Relaxed structures: Fe3Pd

In Fe3Pd, every Pd atom was replaced by Ni or Pt. Each began in the structure of Fe3Pd, and the atoms and the lattice relaxed within its symmetry.

Fe3Ni (Pm-3m), held on the lattice of Fe3Pd, spin-polarized, relaxed in PBEsol (Quantum ESPRESSO):
{"group": "Pm-3m", "cell": {"a": 3.672}, "sites": [["Fe", "3c", 0, 0.5, 0.5], ["Ni", "1a", 0, 0, 0]]}
